Relaxed structures: Ni4AgCuSn2

Biaxial strain was applied to Ni4AgCuSn2 in the (10-10) plane. Positive strain is tensile. Indices refer to the conventional cell of the ordered crystal (R-3m). On the cubic axes of the simpler crystal in which Cu and Ag aren't told apart, (10-10) is of the type {211}. The atoms and the rest of the lattice relaxed, so that the only stress is the imposed one.

Ni4AgCuSn2 (R-3m), -1.5% biaxial strain in the (10-10) plane, relaxed in PBE (VASP):
{"group": "C2/m", "cell": {"a": 7.623, "b": 4.238, "c": 7.534, "beta": 112.6}, "sites": [["Ag", "2d", 0, 0.5, 0.5], ["Cu", "2a", 0, 0, 0], ["Ni", "4i", 0.1173, 0, 0.3608], ["Ni", "4i", 0.1311, 0.5, 0.8837], ["Sn", "4i", 0.2461, 0.5, 0.2491]]}

Ni4AgCuSn2 (R-3m), -0.75% biaxial strain in the (10-10) plane, relaxed in PBE (VASP):
{"group": "C2/m", "cell": {"a": 7.53, "b": 4.27, "c": 7.504, "beta": 110.82}, "sites": [["Ag", "2d", 0, 0.5, 0.5], ["Cu", "2a", 0, 0, 0], ["Ni", "4i", 0.1187, 0, 0.3596], ["Ni", "4i", 0.1292, 0.5, 0.8843], ["Sn", "4i", 0.2484, 0.5, 0.2493]]}

Ni4AgCuSn2 (R-3m), +0.75% biaxial strain in the (10-10) plane, relaxed in PBE (VASP):
{"group": "C2/m", "cell": {"a": 7.384, "b": 4.334, "c": 7.492, "beta": 108.13}, "sites": [["Ag", "2d", 0, 0.5, 0.5], ["Cu", "2a", 0, 0, 0], ["Ni", "4i", 0.1198, 0, 0.3575], ["Ni", "4i", 0.1279, 0.5, 0.8849], ["Sn", "4i", 0.2498, 0, 0.7514]]}

Ni4AgCuSn2 (R-3m), +1.5% biaxial strain in the (10-10) plane, relaxed in PBE (VASP):
{"group": "C2/m", "cell": {"a": 7.314, "b": 4.367, "c": 7.49, "beta": 106.81}, "sites": [["Ag", "2d", 0, 0.5, 0.5], ["Cu", "2a", 0, 0, 0], ["Ni", "4i", 0.12, 0, 0.3567], ["Ni", "4i", 0.1276, 0.5, 0.8848], ["Sn", "4i", 0.2495, 0, 0.7524]]}

Ni4AgCuSn2 (R-3m), +1.5% biaxial strain in the (10-10) plane, other dimensions held, relaxed in PBE (VASP):
{"group": "C2/m", "cell": {"a": 7.452, "b": 4.367, "c": 7.592, "beta": 109.1}, "sites": [["Ag", "2d", 0, 0.5, 0.5], ["Cu", "2a", 0, 0, 0], ["Ni", "4i", 0.1186, 0, 0.356], ["Ni", "4i", 0.1289, 0.5, 0.885], ["Sn", "4i", 0.2492, 0.5, 0.2486]]}
